Relaxed structures: Ni3Cu3Sb2

In Ni3Cu3Sb2, one Sb atom in 8 (next to 8 Cu and 4 Ni) was replaced by Ge, Pb or Bi. All runs used one cell of 32 atoms, in which the atoms and the lattice relaxed.

Ge substituting for Sb (next to 8 Cu and 4 Ni) in Ni3Cu3Sb2 (P-4m2), 1 in 8, relaxed in PBEsol:
{"group": "I-4m2", "cell": {"a": 7.432, "c": 15.02}, "sites": [["Cu", "8g", 0.2445, 0.2445, 0], ["Cu", "8i", 0, 0.2448, 0.8772], ["Cu", "8i", 0, 0.2508, 0.3742], ["Ge", "2a", 0, 0, 0], ["Ni", "8h", 0.2498, 0.2502, 0.25], ["Ni", "8i", 0, 0.2438, 0.1214], ["Ni", "8i", 0, 0.2511, 0.624], ["Sb", "2b", 0, 0, 0.5], ["Sb", "2c", 0, 0.5, 0.25], ["Sb", "2d", 0, 0.5, 0.75], ["Sb", "4e", 0, 0, 0.2497], ["Sb", "4f", 0, 0.5, 0.0001]]}

Pb substituting for Sb (next to 8 Cu and 4 Ni) in Ni3Cu3Sb2 (P-4m2), 1 in 8, relaxed in PBEsol:
{"group": "I-4m2", "cell": {"a": 7.489, "c": 15.128}, "sites": [["Cu", "8g", 0.2474, 0.2474, 0.5], ["Cu", "8i", 0, 0.2485, 0.3734], ["Cu", "8i", 0, 0.2522, 0.873], ["Ni", "8h", 0.2488, 0.2512, 0.75], ["Ni", "8i", 0, 0.2492, 0.6239], ["Ni", "8i", 0, 0.2561, 0.1266], ["Pb", "2a", 0, 0, 0], ["Sb", "2b", 0, 0, 0.5], ["Sb", "2c", 0, 0.5, 0.25], ["Sb", "2d", 0, 0.5, 0.75], ["Sb", "4e", 0, 0, 0.249], ["Sb", "4f", 0, 0.5, 0.0002]]}

Bi substituting for Sb (next to 8 Cu and 4 Ni) in Ni3Cu3Sb2 (P-4m2), 1 in 8, relaxed in PBEsol:
{"group": "I-4m2", "cell": {"a": 7.499, "c": 15.148}, "sites": [["Bi", "2a", 0, 0, 0], ["Cu", "8g", 0.246, 0.246, 0.5], ["Cu", "8i", 0, 0.2484, 0.3732], ["Cu", "8i", 0, 0.2539, 0.8721], ["Ni", "8h", 0.249, 0.251, 0.75], ["Ni", "8i", 0, 0.2489, 0.624], ["Ni", "8i", 0, 0.257, 0.1267], ["Sb", "2b", 0, 0, 0.5], ["Sb", "2c", 0, 0.5, 0.25], ["Sb", "2d", 0, 0.5, 0.75], ["Sb", "4e", 0, 0, 0.249], ["Sb", "4f", 0, 0.5, 0.0001]]}
